Relaxed structures: HfMoCN

In HfMoCN, one Hf atom in 9 was replaced by Na, Zr or Sn. All runs used one cell of 36 atoms, in which the atoms and the lattice relaxed.

HfMoCN (P3m1), relaxed in r2SCAN:
{"group": "P3m1", "cell": {"a": 2.991, "c": 5.762}, "sites": [["C", "1c", "2/3", "1/3", 0.0194], ["Hf", "1b", "1/3", "2/3", 0.7494], ["Mo", "1b", "1/3", "2/3", 0.2473], ["N", "1c", "2/3", "1/3", 0.484]]}

Na substituting for Hf in HfMoCN (P3m1), 1 in 9, relaxed in r2SCAN:
{"group": "R3m", "cell": {"a": 8.977, "c": 17.215}, "sites": [["C", "9b", 0.1011, 0.5505, 0.7699], ["C", "9b", 0.1092, 0.5546, 0.1052], ["C", "9b", 0.1107, 0.2215, 0.7719], ["Hf", "3a", 0, 0, 0.5271], ["Hf", "3a", 0, 0, 0.8618], ["Hf", "18c", 0.0011, 0.3398, 0.861], ["Mo", "3a", 0, 0, 0.0314], ["Mo", "3a", 0, 0, 0.3603], ["Mo", "3a", 0, 0, 0.695], ["Mo", "18c", 0.0011, 0.3339, 0.3618], ["N", "9b", 0.1013, 0.5507, 0.9519], ["N", "9b", 0.1092, 0.5546, 0.2814], ["N", "9b", 0.1104, 0.5552, 0.616], ["Na", "3a", 0, 0, 0.1983]]}

Na substituting for Hf in HfMoCN (P3m1), 1 in 9, relaxed in PBEsol:
{"group": "R3m", "cell": {"a": 8.914, "c": 17.147}, "sites": [["C", "9b", 0.1006, 0.5503, 0.7698], ["C", "9b", 0.1096, 0.5548, 0.105], ["C", "9b", 0.1106, 0.2213, 0.7717], ["Hf", "3a", 0, 0, 0.5271], ["Hf", "3a", 0, 0, 0.8618], ["Hf", "18c", 0.0017, 0.3393, 0.861], ["Mo", "3a", 0, 0, 0.0311], ["Mo", "3a", 0, 0, 0.36], ["Mo", "3a", 0, 0, 0.6946], ["Mo", "18c", 0.0012, 0.334, 0.3616], ["N", "9b", 0.1013, 0.5506, 0.9523], ["N", "9b", 0.1095, 0.5548, 0.2818], ["N", "9b", 0.111, 0.5555, 0.6167], ["Na", "3a", 0, 0, 0.1979]]}

Zr substituting for Hf in HfMoCN (P3m1), 1 in 9, relaxed in r2SCAN:
{"group": "R3m", "cell": {"a": 8.978, "c": 17.298}, "sites": [["C", "9b", 0.1096, 0.5548, 0.4375], ["C", "9b", 0.111, 0.2221, 0.438], ["C", "9b", 0.1111, 0.5555, 0.7713], ["Hf", "3a", 0, 0, 0.1947], ["Hf", "3a", 0, 0, 0.528], ["Hf", "18c", 0.0003, 0.3334, 0.1947], ["Mo", "3a", 0, 0, 0.0288], ["Mo", "3a", 0, 0, 0.3621], ["Mo", "3a", 0, 0, 0.6953], ["Mo", "18c", 0.0002, 0.3335, 0.0287], ["N", "9b", 0.1092, 0.5546, 0.617], ["N", "9b", 0.1109, 0.5555, 0.283], ["N", "9b", 0.111, 0.2221, 0.2831], ["Zr", "3a", 0, 0, 0.8614]]}

Zr substituting for Hf in HfMoCN (P3m1), 1 in 9, relaxed in PBEsol:
{"group": "R3m", "cell": {"a": 8.915, "c": 17.216}, "sites": [["C", "9b", 0.1098, 0.5549, 0.7708], ["C", "9b", 0.111, 0.222, 0.7712], ["C", "9b", 0.1111, 0.5556, 0.1046], ["Hf", "3a", 0, 0, 0.528], ["Hf", "3a", 0, 0, 0.8614], ["Hf", "18c", 0.0003, 0.3334, 0.528], ["Mo", "3a", 0, 0, 0.0284], ["Mo", "3a", 0, 0, 0.3618], ["Mo", "3a", 0, 0, 0.6951], ["Mo", "18c", 0.0002, 0.3335, 0.3617], ["N", "9b", 0.1095, 0.5548, 0.9506], ["N", "9b", 0.111, 0.5555, 0.6168], ["N", "9b", 0.1111, 0.2221, 0.6168], ["Zr", "3a", 0, 0, 0.1948]]}

Sn substituting for Hf in HfMoCN (P3m1), 1 in 9, relaxed in r2SCAN:
{"group": "R3m", "cell": {"a": 8.977, "c": 17.413}, "sites": [["C", "9b", 0.1035, 0.5518, 0.7671], ["C", "9b", 0.1093, 0.5546, 0.1062], ["C", "9b", 0.1093, 0.5546, 0.4387], ["Hf", "3a", 0, 0, 0.5279], ["Hf", "3a", 0, 0, 0.8599], ["Hf", "18c", 0.0019, 0.3387, 0.8624], ["Mo", "3a", 0, 0, 0.0235], ["Mo", "3a", 0, 0, 0.363], ["Mo", "3a", 0, 0, 0.6956], ["Mo", "18c", 0.0023, 0.3355, 0.3626], ["N", "9b", 0.0998, 0.5499, 0.9561], ["N", "9b", 0.109, 0.5545, 0.6152], ["N", "9b", 0.1097, 0.5549, 0.2826], ["Sn", "3a", 0, 0, 0.1824]]}

Sn substituting for Hf in HfMoCN (P3m1), 1 in 9, relaxed in PBEsol:
{"group": "R3m", "cell": {"a": 8.915, "c": 17.329}, "sites": [["C", "9b", 0.1036, 0.5518, 0.4339], ["C", "9b", 0.1093, 0.5547, 0.1053], ["C", "9b", 0.1095, 0.5548, 0.7726], ["Hf", "3a", 0, 0, 0.1945], ["Hf", "3a", 0, 0, 0.5268], ["Hf", "18c", 0.0017, 0.3381, 0.529], ["Mo", "3a", 0, 0, 0.0291], ["Mo", "3a", 0, 0, 0.362], ["Mo", "3a", 0, 0, 0.6903], ["Mo", "18c", 0.0021, 0.3354, 0.029], ["N", "9b", 0.1002, 0.5501, 0.6227], ["N", "9b", 0.109, 0.5545, 0.2824], ["N", "9b", 0.1099, 0.555, 0.9497], ["Sn", "3a", 0, 0, 0.85]]}
